Relaxed structures: AlB7N8

In AlB7N8, every N atom was replaced by P or As. Each began in the structure of AlB7N8, and the atoms and the lattice relaxed within its symmetry.

AlB7N8 (Imm2), unstable to distortion according to a learned potential, relaxed in PBE+D3(BJ) (VASP):
{"group": "Imm2", "cell": {"a": 2.577, "b": 25.951, "c": 4.531}, "sites": [["Al", "2b", 0, 0.5, 0.3354], ["B", "2a", 0, 0, 0.3273], ["B", "4d", 0, 0.1232, 0.0047], ["B", "4d", 0, 0.25, 0.3311], ["B", "4d", 0, 0.3769, 0.0031], ["N", "2a", 0, 0, 0.6212], ["N", "2b", 0, 0.5, 0.6972], ["N", "4d", 0, 0.1237, 0.3365], ["N", "4d", 0, 0.25, 0.6639], ["N", "4d", 0, 0.3772, 0.3368]]}

AlB7P8 (Imm2), unstable to distortion according to a learned potential, relaxed in PBE+D3(BJ) (VASP):
{"group": "Imm2", "cell": {"a": 3.274, "b": 27.498, "c": 5.76}, "sites": [["Al", "2b", 0, 0.5, 0.3477], ["B", "2a", 0, 0, 0.3304], ["B", "4d", 0, 0.123, 0.0008], ["B", "4d", 0, 0.2499, 0.3302], ["B", "4d", 0, 0.377, 0.9997], ["P", "2a", 0, 0, 0.6309], ["P", "2b", 0, 0.5, 0.7074], ["P", "4d", 0, 0.1237, 0.3325], ["P", "4d", 0, 0.2498, 0.6626], ["P", "4d", 0, 0.3784, 0.3328]]}

AlB7As8 (Imm2), unstable to distortion according to a learned potential, relaxed in PBE+D3(BJ) (VASP):
{"group": "Imm2", "cell": {"a": 3.449, "b": 28.308, "c": 6.057}, "sites": [["Al", "2b", 0, 0.5, 0.3466], ["As", "2a", 0, 0, 0.6356], ["As", "2b", 0, 0.5, 0.7043], ["As", "4d", 0, 0.1241, 0.3314], ["As", "4d", 0, 0.2495, 0.6642], ["As", "4d", 0, 0.3788, 0.3317], ["B", "2a", 0, 0, 0.3328], ["B", "4d", 0, 0.1235, 0.9996], ["B", "4d", 0, 0.2499, 0.3317], ["B", "4d", 0, 0.3765, 0.9985]]}
